Magnetic moments of KMn2F6 (Imma)

The starting structure is that of RbNi2F6 (Imma), with Ni replaced by Mn, and Rb replaced by K.

Method
VASP relaxed the atoms and the lattice in PBE+U, with PBE PAW potentials (F, K_sv, Mn_pv), a 520 eV cutoff, Gaussian smearing of 0.05 eV, U = 3.9 eV on Mn d and 4×4×4 k-points along the computed cell's own vectors. r2SCAN was run once at that geometry, with no U, from the same starting spins. The spins are collinear and spin–orbit coupling is left out, so no moment has an orbital part. An atom's moment is the part within a sphere round it, so the atoms' moments needn't add up to the cell's. In a test, such moments on V to Ni lay typically 0.2 to 0.4 μB from measured ordered moments. In a test, a search of spin orders like the one below ended with antiparallel spins for three in four known antiferromagnets, and with parallel ones for seven in eight ferromagnets.

Computing times, on virtual CPUs of a shared server
Method | k-points | Work | Runs | Total CPU time
PBE+U (VASP) | 4×4×4 | 1 cell of 18 atoms, relaxed | 6 | 3.5 h
r2SCAN (VASP) | 4×4×4 | 1 cell of 18 atoms, fixed geometry | 1 | 88 min
A total includes any relaxation, mostly from another method's geometry, and further runs for band edges, spin states, other properties or references, whose cells and meshes can differ.

A machine-learned potential finds that the relaxed structure, once disturbed, distorts and gains about 12 meV per atom or more. The PBE+U formation energy is against the pure elements, each relaxed by the same method but with no U on Mn. It includes the fitted corrections of Wang et al. (2021) that the Materials Project uses: −0.462 eV for each F and −1.668 eV for each Mn. In a test on known compounds, such values lay typically 0.05 eV per atom from measured enthalpies, and over 0.18 in one case of ten. It doesn't show whether the crystal is stable against other compounds.

Results
Net spin moment of the 18-atom cell: PBE+U gives 18.00 μB, r2SCAN gives 18.00 μB
Formation energy: PBE+U gives −2.930 eV/atom
Volume: PBE+U gives 16.83 Å³ per atom

In PBE+U the state given has parallel spins, and a gap at the computed k-points. Its spins started with sizes of 5 μB on Mn. The crystal was first relaxed from a start with parallel spins, and two other patterns of signs were then tried at that geometry. The first state is the one given. The nearest other had antiparallel spins that don't cancel, with a net moment of 10.00 μB for this cell, and lay 26 meV per atom of Mn above it. An order that wasn't tried may lie lower. The relaxation kept the symmetry of the atoms and their starting spins. Any distortions of under 0.02 Å were then averaged out.

Structure
The crystal is orthorhombic (Imma). Its 18-atom cell in POSCAR format:
KMn2F6
1.0
-3.736 3.9292 5.1586
3.736 -3.9292 5.1586
3.736 3.9292 -5.1586
F K Mn
12 2 4
Direct
0.8262 0.0614 0.1332
0.5903 0.3403 0.25
0.1738 0.9386 0.8668
0.4097 0.6597 0.75
0.5718 0.9386 0.2648
0.829 0.079 0.75
0.171 0.921 0.25
0.8262 0.693 0.7648
0.5718 0.307 0.6332
0.4282 0.693 0.3668
0.4282 0.0614 0.7352
0.1738 0.307 0.2352
0.1248 0.3748 0.75
0.8752 0.6252 0.25
0.5 0 0
0.5 0.5 0.5
0.5 0 0.5
0 0 0

Spin moments in μB, in the same order of atoms:
PBE+U: 0.00 0.03 0.00 0.03 0.00 0.08 0.08 0.00 0.00 0.00 0.00 0.00 0.00 0.00 4.60 4.60 3.99 3.99
r2SCAN: 0.03 0.05 0.03 0.05 0.03 0.10 0.10 0.03 0.03 0.03 0.03 0.03 0.00 0.00 4.47 4.47 3.96 3.96